Relaxed structures: ZnGa2S2Te2

In ZnGa2S2Te2, every Zn atom was replaced by Mg or Ca. Each began in the structure of ZnGa2S2Te2, and the atoms and the lattice relaxed within its symmetry.

ZnGa2S2Te2 (C2), relaxed in PBEsol (our DFT code):
{"group": "C2", "cell": {"a": 7.843, "b": 10.867, "c": 5.653, "beta": 133.0}, "sites": [["Ga", "2a", 0, 0.4964, 0], ["Ga", "2b", 0, 0.7247, 0.5], ["S", "4c", 0.2372, 0.6186, 0.9853], ["Te", "4c", 0.2237, 0.3526, 0.5026], ["Zn", "2a", 0, 0.0014, 0]]}

ZnGa2S2Te2 (C2), relaxed in r2SCAN+D3(BJ)-ATM (our DFT code):
{"group": "C2", "cell": {"a": 7.889, "b": 10.91, "c": 5.68, "beta": 133.05}, "sites": [["Ga", "2a", 0, 0.4968, 0], ["Ga", "2b", 0, 0.7244, 0.5], ["S", "4c", 0.2334, 0.6172, 0.9796], ["Te", "4c", 0.2271, 0.354, 0.5006], ["Zn", "2a", 0, 0.0013, 0]]}

ZnGa2S2Te2 (C2), relaxed in HSE06 (our DFT code):
{"group": "C2", "cell": {"a": 7.932, "b": 11.016, "c": 5.717, "beta": 132.79}, "sites": [["Ga", "2a", 0, 0.4968, 0], ["Ga", "2b", 0, 0.7243, 0.5], ["S", "4c", 0.229, 0.6165, 0.9731], ["Te", "4c", 0.2278, 0.355, 0.4985], ["Zn", "2a", 0, 0.0008, 0]]}

ZnGa2S2Te2 (C2), relaxed in HISS (our DFT code):
{"group": "C2", "cell": {"a": 7.887, "b": 10.938, "c": 5.684, "beta": 132.8}, "sites": [["Ga", "2a", 0, 0.4969, 0], ["Ga", "2b", 0, 0.7242, 0.5], ["S", "4c", 0.228, 0.6161, 0.9715], ["Te", "4c", 0.2287, 0.3553, 0.4981], ["Zn", "2a", 0, 0.001, 0]]}

ZnGa2S2Te2 (C2), relaxed in LDA (CP2K):
{"group": "C2", "cell": {"a": 7.787, "b": 10.767, "c": 5.61, "beta": 133.12}, "sites": [["Ga", "2a", 0, 0.4964, 0], ["Ga", "2b", 0, 0.7246, 0.5], ["S", "4c", 0.2393, 0.6192, 0.9887], ["Te", "4c", 0.2229, 0.3518, 0.5031], ["Zn", "2a", 0, 0.002, 0]]}

MgGa2S2Te2 (C2), relaxed in PBEsol (our DFT code):
{"group": "C2", "cell": {"a": 8.13, "b": 10.688, "c": 5.726, "beta": 131.88}, "sites": [["Ga", "2a", 0, 0.492, 0], ["Ga", "2b", 0, 0.7265, 0.5], ["Mg", "2a", 0, 0.0121, 0], ["S", "4c", 0.2159, 0.6199, 0.9714], ["Te", "4c", 0.22, 0.3473, 0.492]]}

MgGa2S2Te2 (C2), relaxed in HSE06 (our DFT code):
{"group": "C2", "cell": {"a": 8.171, "b": 10.882, "c": 5.79, "beta": 131.91}, "sites": [["Ga", "2a", 0, 0.4933, 0], ["Ga", "2b", 0, 0.7254, 0.5], ["Mg", "2a", 0, 0.0101, 0], ["S", "4c", 0.2123, 0.6169, 0.9612], ["Te", "4c", 0.2254, 0.3512, 0.4893]]}
